Relaxed structures: Pt6GaSn

In Pt6GaSn, a fraction x of the Ga atoms was replaced by Ge. Every composition used one cell of 16 atoms with 2 of these sites, and the atoms and the lattice relaxed.

Pt6GeSn (P4/mmm), relaxed in PBE (VASP):
{"group": "P4/mmm", "cell": {"a": 4.019, "c": 8.007}, "sites": [["Ge", "1b", 0, 0, 0.5], ["Pt", "1c", 0.5, 0.5, 0], ["Pt", "1d", 0.5, 0.5, 0.5], ["Pt", "4i", 0, 0.5, 0.2575], ["Sn", "1a", 0, 0, 0]]}
